Relaxed structures: In2Al3BN6

In In2Al3BN6, every In atom was replaced by Sc or Y. Each began in the structure of In2Al3BN6, and the atoms and the lattice relaxed within its symmetry.

Y2Al3BN6 (P3m1), held on the lattice of In2Al3BN6, relaxed in PBE:
{"group": "P3m1", "cell": {"a": 3.193, "c": 15.782}, "sites": [["Al", "1a", 0, 0, 0.1812], ["Al", "1c", "2/3", "1/3", 0.0278], ["Al", "1c", "2/3", "1/3", 0.3351], ["B", "1a", 0, 0, 0.4842], ["N", "1a", 0, 0, 0.2997], ["N", "1a", 0, 0, 0.5761], ["N", "1a", 0, 0, 0.9908], ["N", "1c", "2/3", "1/3", 0.1461], ["N", "1c", "2/3", "1/3", 0.4545], ["N", "1c", "2/3", "1/3", 0.7802], ["Y", "1a", 0, 0, 0.8462], ["Y", "1c", "2/3", "1/3", 0.6381]]}
